Crystal record: WMoCo3Ir3 (P-6m2)

This crystal was modelled from WMoCo6 (P-6m2; itself made from WCo3 by substitution) by making a 1 + 1 superlattice of Co and Ir (0001) planes.

Structure relaxed by PBEsol in the program VASP. Also run on that structure: r2SCAN (VASP). Relaxed separately: the machine-learned potential PET-OMat-S.

Computing times, on virtual CPUs of a shared server
Method | k-points | One run
PBEsol (VASP) | 9×8×8 | 3.1 min on 4 CPUs
r2SCAN (VASP) | 9×8×8 | 4.8 min on 16 CPUs
PET-OMat-S | n/a | under 1 s on 1 CPU
One run is the wall time to compute the 8-atom cell from scratch, at fixed geometry with those k-points, plus any analysis of its bands, orbitals and charges, which differs between methods.

The density of states is a broadened average over interpolated bands, and can be 20% or more from the value at the Fermi level itself. The spins were started parallel, and another order may lie lower.

The crystal is hexagonal, P-6m2 (No. 187), with a = 5.348 Å, c = 4.176 Å. Its sites are Ir 3j (0.3253, 0.1627, 0); Co 3k (0.1687, 0.3374, 1/2); Mo 1f (2/3, 1/3, 1/2); W 1c (1/3, 2/3, 0).

Property | PBEsol | PET-OMat-S | r2SCAN
Formation energy (eV/atom) | −0.220 | −0.212 | n/a
Spin moment per atom (μB) | 0.17 | n/a | 0.42
Volume per atom (Å³) | 12.93 | 13.34 | n/a
Bulk modulus (GPa) | n/a | 285 | n/a
Density of states within 0.4 eV of E_F (states/eV per atom) | 0.77 | n/a | 0.57

It has no band gap in PBEsol, and the states at the Fermi level are mainly Co d and Ir d.

At 0 K, PET-OMat-S finds no imaginary vibration in a supercell of 64 atoms.